Crystal record: Ti2NbPt (Ama2)

This crystal was derived from Ti3Pt (Pm-3n) by replacing 33.3% of the Ti by V in an ordered pattern, then replacing V by Nb.

We optimised the atoms and lattice with plane-wave r2SCAN in our DFT code, keeping the symmetry. For comparison we relaxed it with the hybrid HSE06 (our DFT code), PBEsol (our DFT code) and the machine-learned potential MACE-MPA-0.

Computing times, on virtual CPUs of a shared AMD EPYC server
Method | k-points | One run
r2SCAN (our DFT code) | 8×8×8 | 1.7 min on 1 CPU
r2SCAN (VASP) | 8×8×8 | not given
PBEsol (our DFT code) | 8×8×8 | 93 s on 1 CPU
r2SCAN+rVV10 (our DFT code) | 8×8×8 | 69 s on 1 CPU
HSE06 (our DFT code) | 7×7×7 | 65 s on 8 CPUs
MACE-MPA-0 | n/a | under 1 s on 1 CPU
One run is the wall time to compute the 8-atom cell from scratch, at fixed geometry with those k-points, plus any analysis of its bands, orbitals and charges, which differs between methods.

HSE06 tends to make a metal's bands too wide and its moments too large, so a GGA is often nearer to measurement. The density of states is a broadened average over interpolated bands, and can be 20% or more from the value at the Fermi level itself.

Property | Method and value
Formation energy (eV/atom) | r2SCAN gives −0.661, HSE06 gives −0.688, PBEsol gives −0.633, MACE-MPA-0 gives −0.582
Volume per atom (Å³) | r2SCAN gives 16.29, HSE06 gives 16.16, PBEsol gives 15.91, MACE-MPA-0 gives 16.49
Bulk modulus (GPa) | MACE-MPA-0 gives 195
Density of states at E_F (states/eV per atom) | r2SCAN gives 0.73, HSE06 gives 0.55, PBEsol gives 0.77

It has no band gap in r2SCAN, and the states at the Fermi level are mainly Ti d and Nb d. It has none in HSE06 either.

At 0 K, MACE-MPA-0 finds no imaginary vibration in a supercell of 64 atoms.

{"space_group": "Ama2 (No. 40)", "abc_angstrom": [5.091, 7.161, 7.15], "angles": [90, 90, 90], "sites": [["Nb", "4b", 0.25, 0.3727, 0.3766], ["Ti", "4b", 0.25, 0.123, 0.127], ["Ti", "4a", 0, 0, 0.4966], ["Pt", "4b", 0.25, 0.2499, 0.7498]]}